Relaxed structures: TiMo2ReS8

In TiMo2ReS8, every Ti atom was replaced by Sn or Hf. Each began in the structure of TiMo2ReS8, and the atoms and the lattice relaxed within its symmetry.

HfMo2ReS8 (P3m1), held on the lattice of TiMo2ReS8, spin-polarized, relaxed in PBE+D3(BJ) (GPAW):
{"group": "P3m1", "cell": {"a": 3.195, "c": 23.627}, "sites": [["Hf", "1a", 0, 0, 0.6224], ["Mo", "1a", 0, 0, 0.127], ["Mo", "1c", "2/3", "1/3", 0.8767], ["Re", "1c", "2/3", "1/3", 0.3742], ["S", "1a", 0, 0, 0.3104], ["S", "1a", 0, 0, 0.4384], ["S", "1a", 0, 0, 0.8111], ["S", "1a", 0, 0, 0.9422], ["S", "1c", "2/3", "1/3", 0.0614], ["S", "1c", "2/3", "1/3", 0.1925], ["S", "1c", "2/3", "1/3", 0.5516], ["S", "1c", "2/3", "1/3", 0.6921]]}
